Relaxed structures: Sc6MgCdC2

Biaxial strain was applied to Sc6MgCdC2 in the (001) plane. Positive strain is tensile. The atoms and the rest of the lattice relaxed, so that the only stress is the imposed one.

Sc6MgCdC2 (Fm-3m), -1.5% biaxial strain in the (001) plane, relaxed in PBEsol (GPAW):
{"group": "I4/mmm", "cell": {"a": 6.324, "c": 9.222}, "sites": [["C", "4d", 0, 0.5, 0.25], ["Cd", "2b", 0, 0, 0.5], ["Mg", "2a", 0, 0, 0], ["Sc", "4c", 0, 0.5, 0], ["Sc", "8f", 0.25, 0.25, 0.25]]}

Sc6MgCdC2 (Fm-3m), +1.5% biaxial strain in the (001) plane, relaxed in PBEsol (GPAW):
{"group": "I4/mmm", "cell": {"a": 6.516, "c": 8.95}, "sites": [["C", "4d", 0, 0.5, 0.25], ["Cd", "2b", 0, 0, 0.5], ["Mg", "2a", 0, 0, 0], ["Sc", "4c", 0, 0.5, 0], ["Sc", "8f", 0.25, 0.25, 0.25]]}

Sc6MgCdC2 (Fm-3m), +3% biaxial strain in the (001) plane, relaxed in PBEsol (GPAW):
{"group": "I4/mmm", "cell": {"a": 6.613, "c": 8.863}, "sites": [["C", "4d", 0, 0.5, 0.25], ["Cd", "2b", 0, 0, 0.5], ["Mg", "2a", 0, 0, 0], ["Sc", "4c", 0, 0.5, 0], ["Sc", "8f", 0.25, 0.25, 0.25]]}

Sc6MgCdC2 (Fm-3m), +3% biaxial strain in the (001) plane, other dimensions held, relaxed in PBEsol (GPAW):
{"group": "I4/mmm", "cell": {"a": 6.613, "c": 9.079}, "sites": [["C", "4d", 0, 0.5, 0.25], ["Cd", "2b", 0, 0, 0.5], ["Mg", "2a", 0, 0, 0], ["Sc", "4c", 0, 0.5, 0], ["Sc", "8f", 0.25, 0.25, 0.25]]}
